Relaxed structures: AuSbTe

In AuSbTe, every Te atom was replaced by S or Se. Each began in the structure of AuSbTe, and the atoms and the lattice relaxed within its symmetry.

AuSbTe (C2/m), relaxed in r2SCAN (VASP):
{"group": "C2/m", "cell": {"a": 12.207, "b": 4.195, "c": 7.009, "beta": 105.01}, "sites": [["Au", "4i", 0.1259, 0, 0.2744], ["Sb", "4i", 0.1494, 0.5, 0.5744], ["Te", "4i", 0.1043, 0, 0.847]]}

AuSbTe (C2/m), relaxed in PBEsol (VASP):
{"group": "C2/m", "cell": {"a": 12.165, "b": 4.101, "c": 6.91, "beta": 105.57}, "sites": [["Au", "4i", 0.1236, 0, 0.2712], ["Sb", "4i", 0.1501, 0.5, 0.5701], ["Te", "4i", 0.1056, 0, 0.855]]}

AuSbS (C2/m), unstable to distortion according to a learned potential, relaxed in PBEsol (VASP):
{"group": "C2/m", "cell": {"a": 11.601, "b": 3.812, "c": 6.446, "beta": 103.67}, "sites": [["Au", "4i", 0.124, 0, 0.2492], ["S", "4i", 0.0944, 0, 0.844], ["Sb", "4i", 0.1433, 0.5, 0.5899]]}

AuSbSe (C2/m), relaxed in PBEsol (VASP):
{"group": "C2/m", "cell": {"a": 11.766, "b": 3.94, "c": 6.657, "beta": 104.4}, "sites": [["Au", "4i", 0.1232, 0, 0.2617], ["Sb", "4i", 0.1457, 0.5, 0.5831], ["Se", "4i", 0.1012, 0, 0.8496]]}

AuSbSe (C2/m), held on the lattice of AuSbTe, relaxed in r2SCAN (VASP):
{"group": "C2/m", "cell": {"a": 12.201, "b": 4.196, "c": 7.011, "beta": 104.99}, "sites": [["Au", "4i", 0.1261, 0, 0.2809], ["Sb", "4i", 0.147, 0.5, 0.5938], ["Se", "4i", 0.0975, 0, 0.8239]]}

AuSbSe (C2/m), held on the lattice of AuSbTe, relaxed in PBEsol (VASP):
{"group": "C2/m", "cell": {"a": 12.163, "b": 4.1, "c": 6.911, "beta": 105.57}, "sites": [["Au", "4i", 0.1242, 0, 0.2707], ["Sb", "4i", 0.1476, 0.5, 0.5908], ["Se", "4i", 0.0969, 0, 0.8369]]}
